Relaxed structures: Ti2Zr2MoC5

One point defect at a time was put into Ti2Zr2MoC5: C vacancy (site 5 of 5); Zr-on-Ti antisite (site 2 of 2); Ti-on-Zr antisite (site 1 of 2). The perfect cell has 40 atoms. Its lattice was held, and the atoms relaxed.

Ti2Zr2MoC5 (R3m), relaxed in r2SCAN+D3(BJ):
{"group": "R3m", "cell": {"a": 3.161, "c": 38.744}, "sites": [["C", "3a", 0, 0, 0.0018], ["C", "3a", 0, 0, 0.2001], ["C", "3a", 0, 0, 0.3985], ["C", "3a", 0, 0, 0.5964], ["C", "3a", 0, 0, 0.8037], ["Mo", "3a", 0, 0, 0.5018], ["Ti", "3a", 0, 0, 0.6998], ["Ti", "3a", 0, 0, 0.8983], ["Zr", "3a", 0, 0, 0.1004], ["Zr", "3a", 0, 0, 0.2992]]}

A neutral C vacancy (site 5 of 5) in Ti2Zr2MoC5 (R3m), 40-atom cell, relaxed in r2SCAN:
{"group": "R3m", "cell": {"a": 6.345, "c": 38.882}, "sites": [["C", "3a", 0, 0, 0.096], ["C", "3a", 0, 0, 0.5021], ["C", "3a", 0, 0, 0.7005], ["C", "3a", 0, 0, 0.9003], ["C", "9b", 0.0002, 0.5001, 0.0965], ["C", "9b", 0.0003, 0.5001, 0.3033], ["C", "9b", 0.0009, 0.5005, 0.5019], ["C", "9b", 0.0014, 0.5007, 0.8986], ["C", "9b", 0.1684, 0.3369, 0.0324], ["Mo", "3a", 0, 0, 0.0013], ["Mo", "9b", 0.1778, 0.3556, 0.3365], ["Ti", "3a", 0, 0, 0.2001], ["Ti", "3a", 0, 0, 0.3973], ["Ti", "9b", 0.003, 0.5015, 0.1995], ["Ti", "9b", 0.1677, 0.3353, 0.7321], ["Zr", "3a", 0, 0, 0.6008], ["Zr", "3a", 0, 0, 0.7993], ["Zr", "9b", 0.0046, 0.5023, 0.5998], ["Zr", "9b", 0.1667, 0.3334, 0.1323]]}

A neutral C vacancy (site 5 of 5) in Ti2Zr2MoC5 (R3m), 40-atom cell, relaxed in PBEsol:
{"group": "R3m", "cell": {"a": 6.292, "c": 38.595}, "sites": [["C", "3a", 0, 0, 0.0959], ["C", "3a", 0, 0, 0.5021], ["C", "3a", 0, 0, 0.7006], ["C", "3a", 0, 0, 0.9], ["C", "9b", 0.0005, 0.5002, 0.0964], ["C", "9b", 0.0008, 0.5004, 0.502], ["C", "9b", 0.001, 0.5005, 0.8984], ["C", "9b", 0.1667, 0.3334, 0.6367], ["C", "9b", 0.1683, 0.3365, 0.0325], ["Mo", "3a", 0, 0, 0.0012], ["Mo", "9b", 0.1769, 0.3538, 0.3366], ["Ti", "3a", 0, 0, 0.2001], ["Ti", "3a", 0, 0, 0.3975], ["Ti", "9b", 0.0028, 0.5014, 0.1996], ["Ti", "9b", 0.1678, 0.3357, 0.732], ["Zr", "3a", 0, 0, 0.6009], ["Zr", "3a", 0, 0, 0.7993], ["Zr", "9b", 0.0039, 0.502, 0.5998], ["Zr", "9b", 0.1667, 0.3334, 0.1324]]}

A neutral C vacancy (site 5 of 5) in Ti2Zr2MoC5 (R3m), 40-atom cell, relaxed in r2SCAN+D3(BJ):
{"group": "R3m", "cell": {"a": 6.322, "c": 38.744}, "sites": [["C", "3a", 0, 0, 0.0997], ["C", "3a", 0, 0, 0.2995], ["C", "3a", 0, 0, 0.4979], ["C", "3a", 0, 0, 0.9041], ["C", "9b", 0.0035, 0.5017, 0.3009], ["C", "9b", 0.1667, 0.3335, 0.0301], ["C", "9b", 0.1668, 0.3335, 0.2369], ["C", "9b", 0.1671, 0.3342, 0.8314], ["C", "9b", 0.1673, 0.3347, 0.4348], ["Mo", "3a", 0, 0, 0.9987], ["Mo", "9b", 0.0214, 0.5107, 0.9969], ["Ti", "3a", 0, 0, 0.6027], ["Ti", "3a", 0, 0, 0.7999], ["Ti", "9b", 0.002, 0.501, 0.6013], ["Ti", "9b", 0.1681, 0.3362, 0.1338], ["Zr", "3a", 0, 0, 0.2007], ["Zr", "3a", 0, 0, 0.3992], ["Zr", "9b", 0.0001, 0.5001, 0.201], ["Zr", "9b", 0.1687, 0.3375, 0.7335]]}

A neutral Zr-on-Ti antisite (site 2 of 2) in Ti2Zr2MoC5 (R3m), 40-atom cell, relaxed in r2SCAN:
{"group": "R3m", "cell": {"a": 6.345, "c": 38.882}, "sites": [["C", "3a", 0, 0, 0.0969], ["C", "3a", 0, 0, 0.3045], ["C", "3a", 0, 0, 0.5019], ["C", "3a", 0, 0, 0.7016], ["C", "3a", 0, 0, 0.8984], ["C", "9b", 0.0012, 0.5006, 0.8984], ["C", "9b", 0.0047, 0.5024, 0.3026], ["C", "9b", 0.013, 0.5065, 0.6986], ["C", "9b", 0.1671, 0.3342, 0.8356], ["C", "9b", 0.1701, 0.3402, 0.4307], ["Mo", "3a", 0, 0, 0.0028], ["Mo", "9b", 0.1798, 0.3595, 0.3338], ["Ti", "3a", 0, 0, 0.2003], ["Ti", "9b", 0.0032, 0.5016, 0.3988], ["Ti", "9b", 0.1673, 0.3347, 0.5334], ["Zr", "3a", 0, 0, 0.3967], ["Zr", "3a", 0, 0, 0.5988], ["Zr", "3a", 0, 0, 0.8003], ["Zr", "9b", 0.0006, 0.5003, 0.7997], ["Zr", "9b", 0.167, 0.3339, 0.9343]]}

A neutral Zr-on-Ti antisite (site 2 of 2) in Ti2Zr2MoC5 (R3m), 40-atom cell, relaxed in PBEsol:
{"group": "R3m", "cell": {"a": 6.292, "c": 38.595}, "sites": [["C", "3a", 0, 0, 0.0966], ["C", "3a", 0, 0, 0.3046], ["C", "3a", 0, 0, 0.5021], ["C", "3a", 0, 0, 0.7013], ["C", "3a", 0, 0, 0.8983], ["C", "9b", 0.001, 0.5005, 0.8983], ["C", "9b", 0.0034, 0.5017, 0.3028], ["C", "9b", 0.0112, 0.5056, 0.6985], ["C", "9b", 0.1671, 0.3343, 0.8357], ["C", "9b", 0.1704, 0.3408, 0.4307], ["Mo", "3a", 0, 0, 0.0019], ["Mo", "9b", 0.1765, 0.353, 0.3341], ["Ti", "3a", 0, 0, 0.2002], ["Ti", "9b", 0.0024, 0.5012, 0.3987], ["Ti", "9b", 0.1669, 0.3339, 0.5334], ["Zr", "3a", 0, 0, 0.3972], ["Zr", "3a", 0, 0, 0.5994], ["Zr", "3a", 0, 0, 0.8004], ["Zr", "9b", 0.0008, 0.5004, 0.7997], ["Zr", "9b", 0.1669, 0.3337, 0.9341]]}

A neutral Zr-on-Ti antisite (site 2 of 2) in Ti2Zr2MoC5 (R3m), 40-atom cell, relaxed in r2SCAN+D3(BJ):
{"group": "R3m", "cell": {"a": 6.322, "c": 38.744}, "sites": [["C", "3a", 0, 0, 0.1016], ["C", "3a", 0, 0, 0.2985], ["C", "3a", 0, 0, 0.498], ["C", "3a", 0, 0, 0.6955], ["C", "3a", 0, 0, 0.9032], ["C", "9b", 0.0009, 0.5004, 0.4977], ["C", "9b", 0.007, 0.5035, 0.9026], ["C", "9b", 0.1673, 0.3345, 0.4349], ["C", "9b", 0.1688, 0.3376, 0.0307], ["C", "9b", 0.1729, 0.3459, 0.6348], ["Mo", "3a", 0, 0, 0.9975], ["Mo", "9b", 0.024, 0.512, 0.9994], ["Ti", "3a", 0, 0, 0.7998], ["Ti", "9b", 0.0011, 0.5005, 0.7999], ["Ti", "9b", 0.1681, 0.3362, 0.9346], ["Zr", "3a", 0, 0, 0.1997], ["Zr", "3a", 0, 0, 0.401], ["Zr", "3a", 0, 0, 0.6032], ["Zr", "9b", 0.0005, 0.5003, 0.3991], ["Zr", "9b", 0.167, 0.334, 0.5336]]}

A neutral Ti-on-Zr antisite (site 1 of 2) in Ti2Zr2MoC5 (R3m), 40-atom cell, relaxed in r2SCAN:
{"group": "R3m", "cell": {"a": 6.345, "c": 38.882}, "sites": [["C", "3a", 0, 0, 0.0019], ["C", "3a", 0, 0, 0.2014], ["C", "3a", 0, 0, 0.3987], ["C", "3a", 0, 0, 0.5966], ["C", "3a", 0, 0, 0.8044], ["C", "9b", 0.0002, 0.5001, 0.5964], ["C", "9b", 0.0043, 0.5022, 0.1992], ["C", "9b", 0.0121, 0.5061, 0.8022], ["C", "9b", 0.1674, 0.3349, 0.3356], ["C", "9b", 0.1711, 0.3421, 0.7329], ["Mo", "3a", 0, 0, 0.5034], ["Mo", "9b", 0.1791, 0.3582, 0.8339], ["Ti", "3a", 0, 0, 0.0982], ["Ti", "3a", 0, 0, 0.7003], ["Ti", "3a", 0, 0, 0.8969], ["Ti", "9b", 0.0006, 0.5003, 0.7005], ["Ti", "9b", 0.0028, 0.5014, 0.8984], ["Zr", "3a", 0, 0, 0.2996], ["Zr", "9b", 0.1667, 0.3334, 0.4347], ["Zr", "9b", 0.1668, 0.3336, 0.6325]]}

A neutral Ti-on-Zr antisite (site 1 of 2) in Ti2Zr2MoC5 (R3m), 40-atom cell, relaxed in PBEsol:
{"group": "R3m", "cell": {"a": 6.292, "c": 38.595}, "sites": [["C", "3a", 0, 0, 0.0021], ["C", "3a", 0, 0, 0.201], ["C", "3a", 0, 0, 0.3986], ["C", "3a", 0, 0, 0.5964], ["C", "3a", 0, 0, 0.8045], ["C", "9b", 0.0003, 0.5002, 0.5963], ["C", "9b", 0.0026, 0.5013, 0.1992], ["C", "9b", 0.011, 0.5055, 0.8023], ["C", "9b", 0.1673, 0.3346, 0.3356], ["C", "9b", 0.171, 0.342, 0.7329], ["Mo", "3a", 0, 0, 0.5023], ["Mo", "9b", 0.1752, 0.3503, 0.8343], ["Ti", "3a", 0, 0, 0.0989], ["Ti", "3a", 0, 0, 0.7004], ["Ti", "3a", 0, 0, 0.8974], ["Ti", "9b", 0.001, 0.5005, 0.7004], ["Ti", "9b", 0.0016, 0.5008, 0.8983], ["Zr", "3a", 0, 0, 0.2995], ["Zr", "9b", 0.0001, 0.5001, 0.101], ["Zr", "9b", 0.1667, 0.3334, 0.6326]]}

A neutral Ti-on-Zr antisite (site 1 of 2) in Ti2Zr2MoC5 (R3m), 40-atom cell, relaxed in r2SCAN+D3(BJ):
{"group": "R3m", "cell": {"a": 6.322, "c": 38.744}, "sites": [["C", "3a", 0, 0, 0.1956], ["C", "3a", 0, 0, 0.4035], ["C", "3a", 0, 0, 0.6013], ["C", "3a", 0, 0, 0.7986], ["C", "3a", 0, 0, 0.9981], ["C", "9b", 0.0015, 0.5007, 0.9977], ["C", "9b", 0.0087, 0.5044, 0.6004], ["C", "9b", 0.1668, 0.3337, 0.737], ["C", "9b", 0.1685, 0.3371, 0.1341], ["C", "9b", 0.1726, 0.3452, 0.5311], ["Mo", "3a", 0, 0, 0.4969], ["Mo", "9b", 0.0225, 0.5112, 0.4993], ["Ti", "3a", 0, 0, 0.103], ["Ti", "3a", 0, 0, 0.2997], ["Ti", "3a", 0, 0, 0.9015], ["Ti", "9b", 0.167, 0.334, 0.6329], ["Ti", "9b", 0.1678, 0.3357, 0.435], ["Zr", "3a", 0, 0, 0.7005], ["Zr", "9b", 0, 0.5, 0.8988], ["Zr", "9b", 0.0002, 0.5001, 0.7008]]}
